Relaxed structures: Cs2Tl2Br3Cl3

In Cs2Tl2Br3Cl3, every Tl atom was replaced by Al, Ga or In. Each began in the structure of Cs2Tl2Br3Cl3, and the atoms and the lattice relaxed within its symmetry.

Cs2Tl2Br3Cl3 (Fmm2), unstable to distortion according to a learned potential, relaxed in PBEsol (VASP):
{"group": "Fmm2", "cell": {"a": 11.046, "b": 11.522, "c": 11.304}, "sites": [["Br", "4a", 0, 0, 0.239], ["Br", "8c", 0, 0.2386, 0.9974], ["Cl", "4a", 0, 0, 0.7642], ["Cl", "8d", 0.2368, 0, 0.991], ["Cs", "8b", 0.25, 0.25, 0.2576], ["Tl", "4a", 0, 0, 0.5085], ["Tl", "4a", 0, 0, 0.9963]]}

Cs2Tl2Br3Cl3 (Fmm2), unstable to distortion according to a learned potential, relaxed in revTPSS (VASP):
{"group": "Fmm2", "cell": {"a": 11.257, "b": 11.753, "c": 11.529}, "sites": [["Br", "4a", 0, 0, 0.2358], ["Br", "8c", 0, 0.236, 0.9965], ["Cl", "4a", 0, 0, 0.7664], ["Cl", "8d", 0.234, 0, 0.9898], ["Cs", "8b", 0.25, 0.25, 0.2602], ["Tl", "4a", 0, 0, 0.5088], ["Tl", "4a", 0, 0, 0.9959]]}

Cs2Tl2Br3Cl3 (Fmm2), unstable to distortion according to a learned potential, relaxed in LDA (CP2K):
{"group": "Fmm2", "cell": {"a": 10.854, "b": 11.352, "c": 11.125}, "sites": [["Br", "4a", 0, 0, 0.2425], ["Br", "8c", 0, 0.2412, 0.9983], ["Cl", "4a", 0, 0, 0.7622], ["Cl", "8d", 0.2396, 0, 0.9908], ["Cs", "8b", 0.25, 0.25, 0.2552], ["Tl", "4a", 0, 0, 0.5096], ["Tl", "4a", 0, 0, 0.997]]}

Cs2Al2Br3Cl3 (Fmm2), unstable to distortion according to a learned potential, relaxed in LDA (CP2K):
{"group": "Fmm2", "cell": {"a": 10.159, "b": 10.746, "c": 10.514}, "sites": [["Al", "4a", 0, 0, 0.5025], ["Al", "4a", 0, 0, 0.992], ["Br", "4a", 0, 0, 0.2365], ["Br", "8c", 0, 0.2344, 0.9991], ["Cl", "4a", 0, 0, 0.7744], ["Cl", "8d", 0.2274, 0, 0.9988], ["Cs", "8b", 0.25, 0.25, 0.2493]]}

Cs2Ga2Br3Cl3 (Fmm2), relaxed in PBEsol (VASP):
{"group": "Fmm2", "cell": {"a": 10.384, "b": 10.859, "c": 10.679}, "sites": [["Br", "4a", 0, 0, 0.2374], ["Br", "8c", 0, 0.2357, 0.9995], ["Cl", "4a", 0, 0, 0.7722], ["Cl", "8d", 0.2296, 0, 0.999], ["Cs", "8b", 0.25, 0.25, 0.2499], ["Ga", "4a", 0, 0, 0.5008], ["Ga", "4a", 0, 0, 0.9928]]}

Cs2Ga2Br3Cl3 (Fmm2), relaxed in revTPSS (VASP):
{"group": "Fmm2", "cell": {"a": 10.566, "b": 11.041, "c": 10.873}, "sites": [["Br", "4a", 0, 0, 0.2356], ["Br", "8c", 0, 0.2334, 0.9993], ["Cl", "4a", 0, 0, 0.7754], ["Cl", "8d", 0.2263, 0, 0.9991], ["Cs", "8b", 0.25, 0.25, 0.2496], ["Ga", "4a", 0, 0, 0.5], ["Ga", "4a", 0, 0, 0.993]]}

Cs2Ga2Br3Cl3 (Fmm2), relaxed in LDA (CP2K):
{"group": "Fmm2", "cell": {"a": 10.184, "b": 10.706, "c": 10.481}, "sites": [["Br", "4a", 0, 0, 0.2391], ["Br", "8c", 0, 0.2377, 0.9986], ["Cl", "4a", 0, 0, 0.769], ["Cl", "8d", 0.2326, 0, 0.998], ["Cs", "8b", 0.25, 0.25, 0.2494], ["Ga", "4a", 0, 0, 0.506], ["Ga", "4a", 0, 0, 0.9938]]}

Cs2In2Br3Cl3 (Fmm2), relaxed in revTPSS (VASP):
{"group": "Fmm2", "cell": {"a": 11.055, "b": 11.587, "c": 11.335}, "sites": [["Br", "4a", 0, 0, 0.235], ["Br", "8c", 0, 0.234, 0.9975], ["Cl", "4a", 0, 0, 0.7703], ["Cl", "8d", 0.231, 0, 0.9952], ["Cs", "8b", 0.25, 0.25, 0.2529], ["In", "4a", 0, 0, 0.5077], ["In", "4a", 0, 0, 0.9959]]}

Cs2In2Br3Cl3 (Fmm2), relaxed in LDA (CP2K):
{"group": "Fmm2", "cell": {"a": 10.652, "b": 11.217, "c": 10.952}, "sites": [["Br", "4a", 0, 0, 0.2403], ["Br", "8c", 0, 0.2386, 0.9977], ["Cl", "4a", 0, 0, 0.7657], ["Cl", "8d", 0.2363, 0, 0.9954], ["Cs", "8b", 0.25, 0.25, 0.2511], ["In", "4a", 0, 0, 0.5094], ["In", "4a", 0, 0, 0.9962]]}

Cs2Al2Br3Cl3 (Fmm2), held on the lattice of Cs2Tl2Br3Cl3, relaxed in PBEsol (VASP) (doubtful: a control may not isolate what it is meant to, or may not be quite as described):
{"group": "Fmm2", "cell": {"a": 11.046, "b": 11.522, "c": 11.304}, "sites": [["Al", "4a", 0, 0, 0.4864], ["Al", "4a", 0, 0, 0.9743], ["Br", "4a", 0, 0, 0.2664], ["Br", "8c", 0, 0.2221, 0.9987], ["Cl", "4a", 0, 0, 0.7795], ["Cl", "8d", 0.1997, 0, 0.0169], ["Cs", "8b", 0.25, 0.25, 0.2311]]}

Cs2Al2Br3Cl3 (Fmm2), held on the lattice of Cs2Tl2Br3Cl3, relaxed in revTPSS (VASP) (doubtful: a control may not isolate what it is meant to, or may not be quite as described):
{"group": "Fmm2", "cell": {"a": 11.258, "b": 11.752, "c": 11.53}, "sites": [["Al", "4a", 0, 0, 0.4857], ["Al", "4a", 0, 0, 0.973], ["Br", "4a", 0, 0, 0.2733], ["Br", "8c", 0, 0.2195, 0.9963], ["Cl", "4a", 0, 0, 0.7831], ["Cl", "8d", 0.193, 0, 0.0222], ["Cs", "8b", 0.25, 0.25, 0.224]]}

Cs2Al2Br3Cl3 (Fmm2), held on the lattice of Cs2Tl2Br3Cl3, relaxed in LDA (CP2K) (doubtful: a control may not isolate what it is meant to, or may not be quite as described):
{"group": "Fmm2", "cell": {"a": 10.853, "b": 11.352, "c": 11.124}, "sites": [["Al", "4a", 0, 0, 0.4868], ["Al", "4a", 0, 0, 0.9758], ["Br", "4a", 0, 0, 0.2609], ["Br", "8c", 0, 0.2239, 0.9998], ["Cl", "4a", 0, 0, 0.7782], ["Cl", "8d", 0.2045, 0, 0.0135], ["Cs", "8b", 0.25, 0.25, 0.236]]}
